Relaxed structures: BaPb2

In BaPb2, a fraction x of the Ba atoms was replaced by Ca. Every composition used one cell of 24 atoms with 8 of these sites, and the atoms and the lattice relaxed.

BaPb2 (Pnma), relaxed in HISS:
{"group": "Pnma", "cell": {"a": 10.009, "b": 7.457, "c": 12.45}, "sites": [["Ba", "4c", 0.0187, 0.25, 0.8127], ["Ba", "4c", 0.1435, 0.75, 0.5887], ["Pb", "4c", 0.0547, 0.75, 0.897], ["Pb", "4c", 0.1939, 0.25, 0.5532], ["Pb", "8d", 0.1892, 0.0454, 0.3401]]}

Ba7CaPb16 (Pm), relaxed in PBEsol:
{"group": "Pm", "cell": {"a": 9.576, "b": 7.286, "c": 11.999, "beta": 90.98}, "sites": [["Ba", "1a", 0.0165, 0, 0.8262], ["Ba", "1a", 0.3465, 0, 0.0888], ["Ba", "1a", 0.8412, 0, 0.4186], ["Ba", "1b", 0.1444, 0.5, 0.5845], ["Ba", "1b", 0.4793, 0.5, 0.3211], ["Ba", "1b", 0.6635, 0.5, 0.9144], ["Ba", "1b", 0.9871, 0.5, 0.1715], ["Ca", "1a", 0.521, 0, 0.6784], ["Pb", "1a", 0.1936, 0, 0.5659], ["Pb", "1a", 0.4576, 0, 0.3925], ["Pb", "1a", 0.676, 0, 0.9365], ["Pb", "1a", 0.9626, 0, 0.1247], ["Pb", "1b", 0.052, 0.5, 0.8755], ["Pb", "1b", 0.3251, 0.5, 0.0508], ["Pb", "1b", 0.5256, 0.5, 0.6207], ["Pb", "1b", 0.8163, 0.5, 0.4386], ["Pb", "2c", 0.1778, 0.2129, 0.3413], ["Pb", "2c", 0.331, 0.2777, 0.8304], ["Pb", "2c", 0.6829, 0.2133, 0.1617], ["Pb", "2c", 0.804, 0.2837, 0.6622]]}

Ba7CaPb16 (Pm), relaxed in HSE06:
{"group": "Pm", "cell": {"a": 9.914, "b": 7.404, "c": 12.346, "beta": 90.47}, "sites": [["Ba", "1a", 0.0179, 0, 0.8137], ["Ba", "1a", 0.3561, 0, 0.0893], ["Ba", "1a", 0.8544, 0, 0.414], ["Ba", "1b", 0.1314, 0.5, 0.5872], ["Ba", "1b", 0.4786, 0.5, 0.3097], ["Ba", "1b", 0.6497, 0.5, 0.9112], ["Ba", "1b", 0.9873, 0.5, 0.1861], ["Ca", "1a", 0.5201, 0, 0.6905], ["Pb", "1a", 0.2056, 0, 0.5637], ["Pb", "1a", 0.4564, 0, 0.405], ["Pb", "1a", 0.6912, 0, 0.9421], ["Pb", "1a", 0.9499, 0, 0.1048], ["Pb", "1b", 0.0583, 0.5, 0.8904], ["Pb", "1b", 0.3132, 0.5, 0.0484], ["Pb", "1b", 0.5354, 0.5, 0.603], ["Pb", "1b", 0.7998, 0.5, 0.4449], ["Pb", "2c", 0.1925, 0.2055, 0.3452], ["Pb", "2c", 0.3199, 0.2901, 0.8318], ["Pb", "2c", 0.6899, 0.2075, 0.1597], ["Pb", "2c", 0.7951, 0.2892, 0.6613]]}

Ba7CaPb16 (Pm), relaxed in HISS:
{"group": "Pm", "cell": {"a": 9.905, "b": 7.394, "c": 12.383, "beta": 90.4}, "sites": [["Ba", "1a", 0.0174, 0, 0.8115], ["Ba", "1a", 0.3559, 0, 0.0901], ["Ba", "1a", 0.8545, 0, 0.4124], ["Ba", "1b", 0.1319, 0.5, 0.5887], ["Ba", "1b", 0.4795, 0.5, 0.308], ["Ba", "1b", 0.6489, 0.5, 0.9098], ["Ba", "1b", 0.9878, 0.5, 0.1884], ["Ca", "1a", 0.5185, 0, 0.692], ["Pb", "1a", 0.2056, 0, 0.5627], ["Pb", "1a", 0.4551, 0, 0.4072], ["Pb", "1a", 0.6922, 0, 0.9432], ["Pb", "1a", 0.9479, 0, 0.1011], ["Pb", "1b", 0.0595, 0.5, 0.8936], ["Pb", "1b", 0.3125, 0.5, 0.0481], ["Pb", "1b", 0.538, 0.5, 0.5996], ["Pb", "1b", 0.7992, 0.5, 0.4461], ["Pb", "2c", 0.1942, 0.2042, 0.3469], ["Pb", "2c", 0.318, 0.2921, 0.8338], ["Pb", "2c", 0.6909, 0.2061, 0.1581], ["Pb", "2c", 0.7946, 0.2909, 0.66]]}

BaCaPb4 (Pnma), relaxed in PBEsol:
{"group": "Pnma", "cell": {"a": 9.417, "b": 7.098, "c": 11.623}, "sites": [["Ba", "4c", 0.0235, 0.75, 0.1357], ["Ca", "4c", 0.1574, 0.75, 0.5967], ["Pb", "4c", 0.009, 0.25, 0.1669], ["Pb", "4c", 0.1151, 0.25, 0.5851], ["Pb", "8d", 0.1926, 0.0184, 0.3604]]}

BaCaPb4 (Pnma), relaxed in r2SCAN+SOC:
{"group": "Pnma", "cell": {"a": 9.638, "b": 7.218, "c": 11.67}, "sites": [["Ba", "4c", 0.0289, 0.75, 0.1389], ["Ca", "4c", 0.1547, 0.75, 0.5963], ["Pb", "4c", 0.0159, 0.25, 0.1696], ["Pb", "4c", 0.1129, 0.25, 0.5807], ["Pb", "8d", 0.2017, 0.0249, 0.3627]]}

BaCaPb4 (Pnma), relaxed in HSE06:
{"group": "Pnma", "cell": {"a": 9.516, "b": 7.245, "c": 11.832}, "sites": [["Ba", "4c", 0.0185, 0.75, 0.1395], ["Ca", "4c", 0.1617, 0.75, 0.5962], ["Pb", "4c", 0.0016, 0.25, 0.1667], ["Pb", "4c", 0.1199, 0.25, 0.5802], ["Pb", "8d", 0.1856, 0.0226, 0.3603]]}

BaCaPb4 (Pnma), relaxed in HISS:
{"group": "Pnma", "cell": {"a": 9.474, "b": 7.266, "c": 11.82}, "sites": [["Ba", "4c", 0.0153, 0.75, 0.1428], ["Ca", "4c", 0.1626, 0.75, 0.5951], ["Pb", "4c", 0.0012, 0.75, 0.8343], ["Pb", "4c", 0.1233, 0.25, 0.577], ["Pb", "8d", 0.1839, 0.0248, 0.3594]]}

BaCa7Pb16 (Pm), relaxed in PBEsol:
{"group": "Pm", "cell": {"a": 9.142, "b": 6.942, "c": 11.549, "beta": 91.64}, "sites": [["Ba", "1a", 0.0024, 0, 0.8448], ["Ca", "1a", 0.3462, 0, 0.1082], ["Ca", "1a", 0.5151, 0, 0.6629], ["Ca", "1a", 0.8454, 0, 0.4067], ["Ca", "1b", 0.1503, 0.5, 0.5875], ["Ca", "1b", 0.4885, 0.5, 0.3611], ["Ca", "1b", 0.6675, 0.5, 0.9042], ["Ca", "1b", 0.9968, 0.5, 0.1301], ["Pb", "1a", 0.1728, 0, 0.5691], ["Pb", "1a", 0.4726, 0, 0.3802], ["Pb", "1a", 0.6451, 0, 0.9325], ["Pb", "1a", 0.981, 0, 0.1438], ["Pb", "1b", 0.0183, 0.5, 0.843], ["Pb", "1b", 0.3522, 0.5, 0.0845], ["Pb", "1b", 0.5057, 0.5, 0.6441], ["Pb", "1b", 0.8441, 0.5, 0.405], ["Pb", "2c", 0.173, 0.2459, 0.34], ["Pb", "2c", 0.3358, 0.2603, 0.8527], ["Pb", "2c", 0.6759, 0.2474, 0.1629], ["Pb", "2c", 0.8132, 0.2705, 0.6405]]}

BaCa7Pb16 (Pm), relaxed in HSE06:
{"group": "Pm", "cell": {"a": 9.274, "b": 7.048, "c": 11.775, "beta": 92.58}, "sites": [["Ba", "1a", 0.9977, 0, 0.8368], ["Ca", "1a", 0.3588, 0, 0.1182], ["Ca", "1a", 0.5084, 0, 0.6755], ["Ca", "1a", 0.8405, 0, 0.4016], ["Ca", "1b", 0.0099, 0.5, 0.1181], ["Ca", "1b", 0.1434, 0.5, 0.5815], ["Ca", "1b", 0.4904, 0.5, 0.3639], ["Ca", "1b", 0.6737, 0.5, 0.9039], ["Pb", "1a", 0.1733, 0, 0.5608], ["Pb", "1a", 0.4595, 0, 0.3958], ["Pb", "1a", 0.6459, 0, 0.9383], ["Pb", "1a", 0.9861, 0, 0.1395], ["Pb", "1b", 0.0175, 0.5, 0.8313], ["Pb", "1b", 0.3662, 0.5, 0.0868], ["Pb", "1b", 0.4972, 0.5, 0.65], ["Pb", "1b", 0.8421, 0.5, 0.4055], ["Pb", "2c", 0.1725, 0.2425, 0.3384], ["Pb", "2c", 0.3348, 0.2641, 0.8632], ["Pb", "2c", 0.6883, 0.2512, 0.1602], ["Pb", "2c", 0.7991, 0.2765, 0.6345]]}

BaCa7Pb16 (Pm), relaxed in HISS:
{"group": "Pm", "cell": {"a": 9.269, "b": 7.048, "c": 11.794, "beta": 92.65}, "sites": [["Ba", "1a", 0.0045, 0, 0.8423], ["Ca", "1a", 0.3558, 0, 0.1159], ["Ca", "1a", 0.5162, 0, 0.6737], ["Ca", "1a", 0.8328, 0, 0.4036], ["Ca", "1b", 0.0033, 0.5, 0.1319], ["Ca", "1b", 0.1453, 0.5, 0.5854], ["Ca", "1b", 0.4807, 0.5, 0.3451], ["Ca", "1b", 0.6758, 0.5, 0.901], ["Pb", "1a", 0.177, 0, 0.5633], ["Pb", "1a", 0.4518, 0, 0.3948], ["Pb", "1a", 0.6501, 0, 0.9377], ["Pb", "1a", 0.98, 0, 0.1432], ["Pb", "1b", 0.0305, 0.5, 0.8433], ["Pb", "1b", 0.3533, 0.5, 0.0743], ["Pb", "1b", 0.5134, 0.5, 0.6359], ["Pb", "1b", 0.8273, 0.5, 0.417], ["Pb", "2c", 0.1667, 0.2382, 0.3433], ["Pb", "2c", 0.34, 0.2652, 0.8555], ["Pb", "2c", 0.6845, 0.249, 0.1545], ["Pb", "2c", 0.8098, 0.2762, 0.6425]]}

CaPb2 (Pnma), relaxed in PBEsol:
{"group": "Pnma", "cell": {"a": 9.081, "b": 6.871, "c": 11.443}, "sites": [["Ca", "4c", 0.0167, 0.25, 0.8492], ["Ca", "4c", 0.1582, 0.75, 0.5965], ["Pb", "4c", 0.0252, 0.75, 0.8676], ["Pb", "4c", 0.1664, 0.25, 0.5779], ["Pb", "8d", 0.1693, 0.0073, 0.3432]]}

CaPb2 (Pnma), relaxed in HSE06:
{"group": "Pnma", "cell": {"a": 9.235, "b": 6.976, "c": 11.651}, "sites": [["Ca", "4c", 0.0168, 0.25, 0.8406], ["Ca", "4c", 0.157, 0.75, 0.5975], ["Pb", "4c", 0.0318, 0.75, 0.8733], ["Pb", "4c", 0.1723, 0.25, 0.5722], ["Pb", "8d", 0.1723, 0.0128, 0.3457]]}

CaPb2 (Pnma), relaxed in HISS:
{"group": "Pnma", "cell": {"a": 9.327, "b": 6.96, "c": 11.699}, "sites": [["Ca", "4c", 0.0197, 0.25, 0.8278], ["Ca", "4c", 0.1475, 0.75, 0.5977], ["Pb", "4c", 0.0358, 0.75, 0.8846], ["Pb", "4c", 0.185, 0.25, 0.5702], ["Pb", "8d", 0.1787, 0.0201, 0.3461]]}
